Relaxed structures: PbCdSnTe3

Biaxial strain was applied to PbCdSnTe3 in the (0001) plane. Positive strain is tensile. The atoms and the rest of the lattice relaxed, so that the only stress is the imposed one.

PbCdSnTe3 (P3m1), relaxed in PBEsol (our DFT code):
{"group": "P3m1", "cell": {"a": 4.429, "c": 10.748}, "sites": [["Cd", "1a", 0, 0, 0.1691], ["Pb", "1c", "2/3", "1/3", 0.8378], ["Sn", "1b", "1/3", "2/3", 0.4914], ["Te", "1a", 0, 0, 0.6591], ["Te", "1b", "1/3", "2/3", 0.0203], ["Te", "1c", "2/3", "1/3", 0.3222]]}

PbCdSnTe3 (P3m1), relaxed in vdW-DF3-opt2 (Quantum ESPRESSO):
{"group": "P3m1", "cell": {"a": 4.469, "c": 10.861}, "sites": [["Cd", "1a", 0, 0, 0.1689], ["Pb", "1c", "2/3", "1/3", 0.8378], ["Sn", "1b", "1/3", "2/3", 0.4918], ["Te", "1a", 0, 0, 0.6599], ["Te", "1b", "1/3", "2/3", 0.019], ["Te", "1c", "2/3", "1/3", 0.3225]]}

PbCdSnTe3 (P3m1), +1.2% biaxial strain in the (0001) plane, relaxed in r2SCAN (our DFT code):
{"group": "P3m1", "cell": {"a": 4.539, "c": 10.782}, "sites": [["Cd", "1a", 0, 0, 0.1684], ["Pb", "1c", "2/3", "1/3", 0.8369], ["Sn", "1b", "1/3", "2/3", 0.4918], ["Te", "1a", 0, 0, 0.6599], ["Te", "1b", "1/3", "2/3", 0.0195], ["Te", "1c", "2/3", "1/3", 0.3237]]}

PbCdSnTe3 (P3m1), +1.2% biaxial strain in the (0001) plane, relaxed in PBEsol (our DFT code):
{"group": "P3m1", "cell": {"a": 4.482, "c": 10.592}, "sites": [["Cd", "1a", 0, 0, 0.1692], ["Pb", "1c", "2/3", "1/3", 0.8376], ["Sn", "1b", "1/3", "2/3", 0.4916], ["Te", "1a", 0, 0, 0.6591], ["Te", "1b", "1/3", "2/3", 0.0202], ["Te", "1c", "2/3", "1/3", 0.3222]]}

PbCdSnTe3 (P3m1), +1.2% biaxial strain in the (0001) plane, relaxed in vdW-DF3-opt2 (Quantum ESPRESSO):
{"group": "P3m1", "cell": {"a": 4.523, "c": 10.707}, "sites": [["Cd", "1a", 0, 0, 0.169], ["Pb", "1c", "2/3", "1/3", 0.8376], ["Sn", "1b", "1/3", "2/3", 0.492], ["Te", "1a", 0, 0, 0.6599], ["Te", "1b", "1/3", "2/3", 0.0188], ["Te", "1c", "2/3", "1/3", 0.3226]]}

PbCdSnTe3 (P3m1), +2.4% biaxial strain in the (0001) plane, relaxed in r2SCAN (our DFT code):
{"group": "P3m1", "cell": {"a": 4.593, "c": 10.642}, "sites": [["Cd", "1a", 0, 0, 0.1684], ["Pb", "1c", "2/3", "1/3", 0.8368], ["Sn", "1b", "1/3", "2/3", 0.4919], ["Te", "1a", 0, 0, 0.6599], ["Te", "1b", "1/3", "2/3", 0.0193], ["Te", "1c", "2/3", "1/3", 0.3237]]}

PbCdSnTe3 (P3m1), +2.4% biaxial strain in the (0001) plane, relaxed in PBEsol (our DFT code):
{"group": "P3m1", "cell": {"a": 4.535, "c": 10.433}, "sites": [["Cd", "1a", 0, 0, 0.1694], ["Pb", "1c", "2/3", "1/3", 0.8376], ["Sn", "1b", "1/3", "2/3", 0.4919], ["Te", "1a", 0, 0, 0.659], ["Te", "1b", "1/3", "2/3", 0.0201], ["Te", "1c", "2/3", "1/3", 0.3221]]}

PbCdSnTe3 (P3m1), +2.4% biaxial strain in the (0001) plane, relaxed in vdW-DF3-opt2 (Quantum ESPRESSO):
{"group": "P3m1", "cell": {"a": 4.577, "c": 10.551}, "sites": [["Cd", "1a", 0, 0, 0.1691], ["Pb", "1c", "2/3", "1/3", 0.8375], ["Sn", "1b", "1/3", "2/3", 0.4922], ["Te", "1a", 0, 0, 0.6599], ["Te", "1b", "1/3", "2/3", 0.0187], ["Te", "1c", "2/3", "1/3", 0.3226]]}

PbCdSnTe3 (P3m1), +3.6% biaxial strain in the (0001) plane, relaxed in r2SCAN (our DFT code):
{"group": "P3m1", "cell": {"a": 4.647, "c": 10.5}, "sites": [["Cd", "1a", 0, 0, 0.169], ["Pb", "1c", "2/3", "1/3", 0.837], ["Sn", "1b", "1/3", "2/3", 0.4922], ["Te", "1a", 0, 0, 0.6596], ["Te", "1b", "1/3", "2/3", 0.0188], ["Te", "1c", "2/3", "1/3", 0.3234]]}

PbCdSnTe3 (P3m1), +3.6% biaxial strain in the (0001) plane, relaxed in PBEsol (our DFT code):
{"group": "P3m1", "cell": {"a": 4.588, "c": 10.271}, "sites": [["Cd", "1a", 0, 0, 0.1695], ["Pb", "1c", "2/3", "1/3", 0.8374], ["Sn", "1b", "1/3", "2/3", 0.492], ["Te", "1a", 0, 0, 0.6589], ["Te", "1b", "1/3", "2/3", 0.02], ["Te", "1c", "2/3", "1/3", 0.3221]]}

PbCdSnTe3 (P3m1), +3.6% biaxial strain in the (0001) plane, relaxed in vdW-DF3-opt2 (Quantum ESPRESSO):
{"group": "P3m1", "cell": {"a": 4.631, "c": 10.394}, "sites": [["Cd", "1a", 0, 0, 0.1693], ["Pb", "1c", "2/3", "1/3", 0.8375], ["Sn", "1b", "1/3", "2/3", 0.4925], ["Te", "1a", 0, 0, 0.6598], ["Te", "1b", "1/3", "2/3", 0.0184], ["Te", "1c", "2/3", "1/3", 0.3225]]}

PbCdSnTe3 (P3m1), +3.6% biaxial strain in the (0001) plane, other dimensions held, relaxed in r2SCAN (our DFT code):
{"group": "P3m1", "cell": {"a": 4.647, "c": 10.922}, "sites": [["Cd", "1a", 0, 0, 0.148], ["Pb", "1c", "2/3", "1/3", 0.8265], ["Sn", "1b", "1/3", "2/3", 0.4842], ["Te", "1a", 0, 0, 0.6719], ["Te", "1b", "1/3", "2/3", 0.0326], ["Te", "1c", "2/3", "1/3", 0.3368]]}

PbCdSnTe3 (P3m1), +3.6% biaxial strain in the (0001) plane, other dimensions held, relaxed in PBEsol (our DFT code):
{"group": "P3m1", "cell": {"a": 4.588, "c": 10.748}, "sites": [["Cd", "1a", 0, 0, 0.1656], ["Pb", "1c", "2/3", "1/3", 0.8354], ["Sn", "1b", "1/3", "2/3", 0.4905], ["Te", "1a", 0, 0, 0.6616], ["Te", "1b", "1/3", "2/3", 0.0222], ["Te", "1c", "2/3", "1/3", 0.3245]]}

PbCdSnTe3 (P3m1), +3.6% biaxial strain in the (0001) plane, other dimensions held, relaxed in vdW-DF3-opt2 (Quantum ESPRESSO):
{"group": "P3m1", "cell": {"a": 4.631, "c": 10.86}, "sites": [["Cd", "1a", 0, 0, 0.1616], ["Pb", "1c", "2/3", "1/3", 0.8336], ["Sn", "1b", "1/3", "2/3", 0.4892], ["Te", "1a", 0, 0, 0.6648], ["Te", "1b", "1/3", "2/3", 0.0233], ["Te", "1c", "2/3", "1/3", 0.3275]]}
